Sc2PC2 (I4/mmm)

This crystal was built from Sc2BC2 (I4/mmm) by replacing B by P.

How was it computed?
The geometry is from r2SCAN (500 eV cutoff) under symmetry constraints. Values from PBEsol follow a separate relaxation.

Computing times, on virtual CPUs of a shared Intel Xeon (Granite Rapids) server
Method | k-points | One run
r2SCAN | 12×12×12 | 91 s on 1 CPU
PBEsol | 12×12×12 | 28 s on 1 CPU
r2SCAN+rVV10 | 12×12×12 | 60 s on 1 CPU
One run is the wall time to compute the 5-atom cell from scratch, at fixed geometry with those k-points, plus any analysis of its bands, orbitals and charges, which differs between methods.

A machine-learned potential finds that this structure, once disturbed, distorts and gains at least 67 meV per atom. The formation energy's elemental references include diamond-cubic C and orthorhombic P. The plasma energy is the unscreened one, from the bands' slopes on the Fermi surface, which was sampled on a fine grid of its own, and not on the k-mesh. It is not the plasmon's energy, which is shifted by transitions between bands. Among metals that have been measured, Drude fits to optical data mostly come within 10% of such values for simple and noble metals. They are up to about 40% lower for transition metals and their compounds, and lower still for strongly correlated ones. The mean over directions is a root mean square. The product ρλ of resistivity and mean free path follows from the Fermi surface alone, which was sampled on a fine grid of its own, and not on the k-mesh. It assumes one mean free path λ for all electrons, and gives neither ρ nor λ by itself. The smaller it is, the less resistivity a thin film's or wire's surfaces add. As a guide to real films it is rough: among metals that have been measured, fits to resistivity against thickness match it for some, and are larger for most, at times tenfold. The mean over directions is a harmonic one.

Where are the atoms?
data_Sc2PC2
_symmetry_space_group_name_H-M 'I4/mmm'
_symmetry_Int_Tables_number 139
_cell_length_a 3.336
_cell_length_b 3.336
_cell_length_c 11.43
_cell_angle_alpha 90
_cell_angle_beta 90
_cell_angle_gamma 90
loop_
_atom_site_label
_atom_site_fract_x
_atom_site_fract_y
_atom_site_fract_z
P1 0 0 0
C1 0 0 0.1527
Sc1 0 0 0.3473

What does the calculation predict?
Property | Method and value
Formation energy (eV/atom) | r2SCAN gives −0.595, PBEsol gives −0.503
Volume per atom (Å³) | r2SCAN gives 12.72, PBEsol gives 12.40
Drude plasma energy (mean over directions), in eV | r2SCAN gives 4.56, PBEsol gives 4.58
Resistivity times mean free path, ρλ (mean over directions), in 10⁻¹⁶ Ω m² | r2SCAN gives 15.7, PBEsol gives 15.0

It has no band gap in r2SCAN, and the states at the Fermi level are mainly Sc d and C p.

What is known of its stability?
At 0 K, PBEsol finds it unstable, with imaginary vibration at the zone centre (down to 246i cm⁻¹).